Monoclinic Sn5S4Se6 from first principles

This crystal was modelled from Hf5S4Se6 (C2/m; itself made from HfSe2 by substitution) by replacing Hf by Sn.

How was it computed?
We optimised the atoms and lattice with plane-wave r2SCAN+D3(BJ) in VASP, keeping the symmetry. We then ran the hybrid HSE06+D3(BJ) (VASP) on the result.

Computing times, on virtual CPUs of a shared Intel Xeon server
Method | k-points | One run
r2SCAN+D3(BJ) (VASP) | 8×8×2 | not given
r2SCAN+D3(BJ) (GPAW) | 8×8×2 | 25 min on 8 CPUs
TPSS (VASP) | 8×8×2 | not given
mTASK (VASP) | 8×8×2 | not given
r2SCAN0 (VASP) | 5×5×1 | not given
HSE06+D3(BJ) (VASP) | 5×5×1 | not given
One run is the wall time to compute the 15-atom cell from scratch, at fixed geometry with those k-points, plus any analysis of its bands, orbitals and charges, which differs between methods.

The formation energy's elemental references include the S8 molecule.

Where are the atoms?
The crystal is monoclinic (C2/m). Its primitive cell in extended XYZ format, in Å:
15
Lattice="0 -3.7615 0 -6.9462 1.8808 0.1224 0.4436 0 -14.3541" pbc="T T T"
S -5.722 0 -12.609
S -4.781 0 -7.278
S -1.722 -1.881 -6.954
S -0.78 -1.881 -1.622
Se -4.551 -1.881 -1.076
Se -1.952 0 -13.156
Se -3.448 -1.881 -10.24
Se -0.113 0 -9.753
Se -6.39 -1.881 -4.478
Se -3.055 0 -3.992
Sn 0 0 0
Sn -1.019 -1.881 -11.458
Sn -2.536 0 -8.54
Sn -3.966 -1.881 -5.692
Sn -5.484 0 -2.773

What does the calculation predict?
Method | Band gap (eV) | Formation energy (eV/atom) | Volume per atom (Å³) | Harmonic-mean electron mass (m_e)
r2SCAN+D3(BJ) | 1.15 | −0.491 | 24.99 | 0.368
HSE06+D3(BJ) | 1.56 | n/a | n/a | n/a

In r2SCAN+D3(BJ) the gap is nearly direct; the valence edge is mainly Se p; the conduction edge is mainly Sn s and Se p. r2SCAN0 typically makes a semiconductor's gap 0.7 eV too wide. The hybrid r2SCAN0 in the program VASP disagrees on the band gap, giving 2.42 eV. Rev-vdW-DF2 in the program VASP disagrees on the band gap, giving 0.61 eV.

What has been measured?
The measured band gap is 1.535 eV at 300 K (Lin et al., 2021; on samples of about this composition whose sites are disordered), while HSE06+D3(BJ) gives 1.56 eV.